Orthorhombic Sn5Mg2Se3Te4 from first principles

This crystal was derived from Pb5Zn2Se3Te4 (Imm2; itself made from PbTe by substitution) by replacing Pb by Sn, then replacing Zn by Mg.

PBEsol: plane-wave DFT (VASP), gave the structure
HSE06: hybrid DFT (VASP), at the PBEsol geometry
PET-OMAD-S: machine-learned potential, relaxed for itself

Computing times, on virtual CPUs of a shared Intel Xeon server
Method | k-points | One run
PBEsol (VASP) | 7×7×7 | 2.9 min on 8 CPUs
r2SCAN (VASP) | 7×7×7 | 4.5 min on 16 CPUs
HSE06 (VASP) | 4×4×4 | 64 min on 16 CPUs
PET-OMAD-S | n/a | under 1 s on 1 CPU
One run is the wall time to compute the 14-atom cell from scratch, at fixed geometry with those k-points, plus any analysis of its bands, orbitals and charges, which differs between methods.

A machine-learned potential finds that this structure, once disturbed, distorts and gains at least 7 meV per atom. Spin-orbit coupling is left out of the properties listed below, though the crystal holds Te.

The crystal is orthorhombic (Imm2). Its primitive cell in POSCAR format:
Sn5Mg2Se3Te4
1.0
-4.2594 0 0
0 6.1013 0
2.1297 -3.0507 -14.9178
Mg Se Te Sn
2 3 4 5
Direct
0.5753 0.0753 0.1505
0.1415 0.6415 0.283
0.0106 0.0106 0.0212
0.2806 0.2806 0.5613
0.1374 0.1374 0.2748
0.8609 0.8609 0.7218
0.7078 0.7078 0.4156
0.5767 0.5767 0.1534
0.4266 0.4266 0.8532
0.8488 0.3488 0.6976
0.708 0.208 0.4161
0.4388 0.9388 0.8775
0.2859 0.7859 0.5717
0.0012 0.5012 0.0023

Property | Method and value
Band gap (eV) | PBEsol gives 0.13, HSE06 gives 0.50
Formation energy (eV/atom) | PBEsol gives −0.495, PET-OMAD-S gives −0.507
Volume per atom (Å³) | PBEsol gives 27.69, PET-OMAD-S gives 27.52

The PBEsol gap is so narrow that the bands may be crossed or inverted.

At 0 K, PET-OMAD-S finds it unstable, with imaginary vibration at the zone centre (down to 95i cm⁻¹).